Relaxed structures: NbWMoS6

In NbWMoS6, every S atom was replaced by Se or Te. Each began in the structure of NbWMoS6, and the atoms and the lattice relaxed within its symmetry.

NbWMoS6 (P3m1), relaxed in r2SCAN+rVV10 (our DFT code):
{"group": "P3m1", "cell": {"a": 3.228, "c": 18.365}, "sites": [["Mo", "1c", "2/3", "1/3", 0.3327], ["Nb", "1b", "1/3", "2/3", 0.6658], ["S", "1a", 0, 0, 0.5792], ["S", "1a", 0, 0, 0.7523], ["S", "1b", "1/3", "2/3", 0.249], ["S", "1b", "1/3", "2/3", 0.4163], ["S", "1c", "2/3", "1/3", 0.0834], ["S", "1c", "2/3", "1/3", 0.9156], ["W", "1a", 0, 0, 0.9996]]}

NbWMoS6 (P3m1), relaxed in LDA (Quantum ESPRESSO):
{"group": "P3m1", "cell": {"a": 3.177, "c": 17.601}, "sites": [["Mo", "1c", "2/3", "1/3", 0.3339], ["Nb", "1b", "1/3", "2/3", 0.6653], ["S", "1a", 0, 0, 0.5749], ["S", "1a", 0, 0, 0.7555], ["S", "1b", "1/3", "2/3", 0.2468], ["S", "1b", "1/3", "2/3", 0.4209], ["S", "1c", "2/3", "1/3", 0.0865], ["S", "1c", "2/3", "1/3", 0.9112], ["W", "1a", 0, 0, 0.9989]]}

NbWMoS6 (P3m1), relaxed in vdW-DF3-opt1 (Quantum ESPRESSO):
{"group": "P3m1", "cell": {"a": 3.213, "c": 18.045}, "sites": [["Mo", "1c", "2/3", "1/3", 0.3332], ["Nb", "1b", "1/3", "2/3", 0.6655], ["S", "1a", 0, 0, 0.5768], ["S", "1a", 0, 0, 0.7541], ["S", "1b", "1/3", "2/3", 0.2477], ["S", "1b", "1/3", "2/3", 0.4188], ["S", "1c", "2/3", "1/3", 0.0853], ["S", "1c", "2/3", "1/3", 0.9131], ["W", "1a", 0, 0, 0.9993]]}

NbWMoS6 (P3m1), relaxed in rev-vdW-DF2 (CP2K):
{"group": "P3m1", "cell": {"a": 3.232, "c": 18.25}, "sites": [["Mo", "1c", "2/3", "1/3", 0.333], ["Nb", "1b", "1/3", "2/3", 0.6657], ["S", "1a", 0, 0, 0.5773], ["S", "1a", 0, 0, 0.754], ["S", "1b", "1/3", "2/3", 0.2477], ["S", "1b", "1/3", "2/3", 0.4184], ["S", "1c", "2/3", "1/3", 0.0845], ["S", "1c", "2/3", "1/3", 0.9141], ["W", "1a", 0, 0, 0.9993]]}

NbWMoSe6 (P3m1), relaxed in rVV10 (our DFT code):
{"group": "P3m1", "cell": {"a": 3.409, "c": 19.437}, "sites": [["Mo", "1c", "2/3", "1/3", 0.3326], ["Nb", "1b", "1/3", "2/3", 0.6657], ["Se", "1a", 0, 0, 0.5768], ["Se", "1a", 0, 0, 0.7546], ["Se", "1b", "1/3", "2/3", 0.2468], ["Se", "1b", "1/3", "2/3", 0.4183], ["Se", "1c", "2/3", "1/3", 0.0858], ["Se", "1c", "2/3", "1/3", 0.9136], ["W", "1a", 0, 0, 0.9997]]}

NbWMoSe6 (P3m1), relaxed in vdW-DF3-opt1 (Quantum ESPRESSO):
{"group": "P3m1", "cell": {"a": 3.342, "c": 19.13}, "sites": [["Mo", "1c", "2/3", "1/3", 0.3334], ["Nb", "1b", "1/3", "2/3", 0.6657], ["Se", "1a", 0, 0, 0.5762], ["Se", "1a", 0, 0, 0.7551], ["Se", "1b", "1/3", "2/3", 0.2471], ["Se", "1b", "1/3", "2/3", 0.4195], ["Se", "1c", "2/3", "1/3", 0.0857], ["Se", "1c", "2/3", "1/3", 0.9122], ["W", "1a", 0, 0, 0.999]]}

NbWMoSe6 (P3m1), relaxed in rev-vdW-DF2 (CP2K):
{"group": "P3m1", "cell": {"a": 3.374, "c": 19.514}, "sites": [["Mo", "1c", "2/3", "1/3", 0.3331], ["Nb", "1b", "1/3", "2/3", 0.6659], ["Se", "1a", 0, 0, 0.5774], ["Se", "1a", 0, 0, 0.7544], ["Se", "1b", "1/3", "2/3", 0.2476], ["Se", "1b", "1/3", "2/3", 0.4184], ["Se", "1c", "2/3", "1/3", 0.0844], ["Se", "1c", "2/3", "1/3", 0.9137], ["W", "1a", 0, 0, 0.9991]]}

NbWMoTe6 (P3m1), relaxed in rVV10 (our DFT code):
{"group": "P3m1", "cell": {"a": 3.652, "c": 21.072}, "sites": [["Mo", "1c", "2/3", "1/3", 0.3333], ["Nb", "1b", "1/3", "2/3", 0.6659], ["Te", "1a", 0, 0, 0.5766], ["Te", "1a", 0, 0, 0.755], ["Te", "1b", "1/3", "2/3", 0.2476], ["Te", "1b", "1/3", "2/3", 0.4186], ["Te", "1c", "2/3", "1/3", 0.0848], ["Te", "1c", "2/3", "1/3", 0.9132], ["W", "1a", 0, 0, 0.999]]}

NbWMoTe6 (P3m1), relaxed in LDA (Quantum ESPRESSO):
{"group": "P3m1", "cell": {"a": 3.547, "c": 20.1}, "sites": [["Mo", "1c", "2/3", "1/3", 0.3348], ["Nb", "1b", "1/3", "2/3", 0.6657], ["Te", "1a", 0, 0, 0.5739], ["Te", "1a", 0, 0, 0.7572], ["Te", "1b", "1/3", "2/3", 0.2464], ["Te", "1b", "1/3", "2/3", 0.4228], ["Te", "1c", "2/3", "1/3", 0.0864], ["Te", "1c", "2/3", "1/3", 0.9091], ["W", "1a", 0, 0, 0.9977]]}

NbWMoTe6 (P3m1), relaxed in vdW-DF3-opt1 (Quantum ESPRESSO):
{"group": "P3m1", "cell": {"a": 3.592, "c": 20.566}, "sites": [["Mo", "1c", "2/3", "1/3", 0.3348], ["Nb", "1b", "1/3", "2/3", 0.6657], ["Te", "1a", 0, 0, 0.5752], ["Te", "1a", 0, 0, 0.756], ["Te", "1b", "1/3", "2/3", 0.2476], ["Te", "1b", "1/3", "2/3", 0.4214], ["Te", "1c", "2/3", "1/3", 0.085], ["Te", "1c", "2/3", "1/3", 0.9104], ["W", "1a", 0, 0, 0.9976]]}

NbWMoTe6 (P3m1), relaxed in rev-vdW-DF2 (CP2K):
{"group": "P3m1", "cell": {"a": 3.633, "c": 21.119}, "sites": [["Mo", "1c", "2/3", "1/3", 0.3334], ["Nb", "1b", "1/3", "2/3", 0.666], ["Te", "1a", 0, 0, 0.577], ["Te", "1a", 0, 0, 0.7549], ["Te", "1b", "1/3", "2/3", 0.2478], ["Te", "1b", "1/3", "2/3", 0.4186], ["Te", "1c", "2/3", "1/3", 0.0841], ["Te", "1c", "2/3", "1/3", 0.9134], ["W", "1a", 0, 0, 0.9987]]}

NbWMoSe6 (P3m1), held on the lattice of NbWMoS6, relaxed in r2SCAN+rVV10 (our DFT code):
{"group": "P3m1", "cell": {"a": 3.228, "c": 18.365}, "sites": [["Mo", "1c", "2/3", "1/3", 0.3331], ["Nb", "1b", "1/3", "2/3", 0.6658], ["Se", "1a", 0, 0, 0.5718], ["Se", "1a", 0, 0, 0.7596], ["Se", "1b", "1/3", "2/3", 0.2423], ["Se", "1b", "1/3", "2/3", 0.4234], ["Se", "1c", "2/3", "1/3", 0.0903], ["Se", "1c", "2/3", "1/3", 0.9083], ["W", "1a", 0, 0, 0.9993]]}

NbWMoSe6 (P3m1), held on the lattice of NbWMoS6, relaxed in rVV10 (our DFT code):
{"group": "P3m1", "cell": {"a": 3.27, "c": 18.347}, "sites": [["Mo", "1c", "2/3", "1/3", 0.3329], ["Nb", "1b", "1/3", "2/3", 0.6658], ["Se", "1a", 0, 0, 0.5704], ["Se", "1a", 0, 0, 0.7608], ["Se", "1b", "1/3", "2/3", 0.2407], ["Se", "1b", "1/3", "2/3", 0.4246], ["Se", "1c", "2/3", "1/3", 0.0922], ["Se", "1c", "2/3", "1/3", 0.907], ["W", "1a", 0, 0, 0.9996]]}

NbWMoSe6 (P3m1), held on the lattice of NbWMoS6, relaxed in vdW-DF3-opt1 (Quantum ESPRESSO):
{"group": "P3m1", "cell": {"a": 3.213, "c": 18.043}, "sites": [["Mo", "1c", "2/3", "1/3", 0.3331], ["Nb", "1b", "1/3", "2/3", 0.6657], ["Se", "1a", 0, 0, 0.5696], ["Se", "1a", 0, 0, 0.7615], ["Se", "1b", "1/3", "2/3", 0.2402], ["Se", "1b", "1/3", "2/3", 0.4255], ["Se", "1c", "2/3", "1/3", 0.0928], ["Se", "1c", "2/3", "1/3", 0.9059], ["W", "1a", 0, 0, 0.9995]]}

NbWMoSe6 (P3m1), held on the lattice of NbWMoS6, relaxed in rev-vdW-DF2 (CP2K):
{"group": "P3m1", "cell": {"a": 3.232, "c": 18.25}, "sites": [["Mo", "1c", "2/3", "1/3", 0.3329], ["Nb", "1b", "1/3", "2/3", 0.6659], ["Se", "1a", 0, 0, 0.5699], ["Se", "1a", 0, 0, 0.7616], ["Se", "1b", "1/3", "2/3", 0.2402], ["Se", "1b", "1/3", "2/3", 0.4251], ["Se", "1c", "2/3", "1/3", 0.0922], ["Se", "1c", "2/3", "1/3", 0.9067], ["W", "1a", 0, 0, 0.9995]]}
